Relaxed structures: SrTiO3

The amount of F in SrTiO3 was varied, by putting it in place of one O atom (6-fold site) in cells of 20 and 10 atoms. In each cell the atoms and the lattice relaxed.

F substituting for O (6-fold site) in SrTiO3 (Imma), 8.33% F, relaxed in PBE (Quantum ESPRESSO):
20
Lattice="5.5884 0.0423 0.0005 -0.0425 -5.5885 0.0001 -0.0007 0.0001 -7.9088" pbc="T T T"
Ti -0.022 -2.794 -7.906
O 1.43 -1.44 -7.896
O 4.23 -1.32 -7.902
Ti 2.785 0.012 -7.905
Sr 2.769 -2.78 -6
Sr 5.583 0.038 -6.04
O -0.019 -2.801 -5.906
O 2.786 0.015 -5.906
Ti 2.857 -5.507 -3.95
Ti 5.497 -2.866 -3.95
O 3.965 -1.577 -3.955
F 1.143 -1.152 -3.962
O 4.373 -4.382 -3.941
O 1.568 -3.974 -3.947
O -0.011 -2.781 -1.997
O 2.777 -0.004 -1.996
Sr 2.77 -2.779 -1.902
Sr 5.587 0.034 -1.862
O 1.311 -4.24 0
O 4.113 -4.122 -0.005

F substituting for O (6-fold site) in SrTiO3 (Imma), 16.7% F, relaxed in PBE (Quantum ESPRESSO):
10
Lattice="-2.8054 2.8054 -3.9237 2.8496 2.8496 3.9237 2.8054 -2.8054 -3.9237" pbc="T T T"
Sr -0.026 0.026 -5.887
F 1.403 -1.403 -4.199
O 1.425 1.425 -3.926
Ti -0.072 2.734 -3.905
O -1.403 1.403 -3.671
O 2.644 -0.161 -1.966
Sr 0.026 -0.026 -1.963
O 0.205 3.011 -1.966
O 1.425 1.425 -0.002
Ti 0.116 2.921 0.018
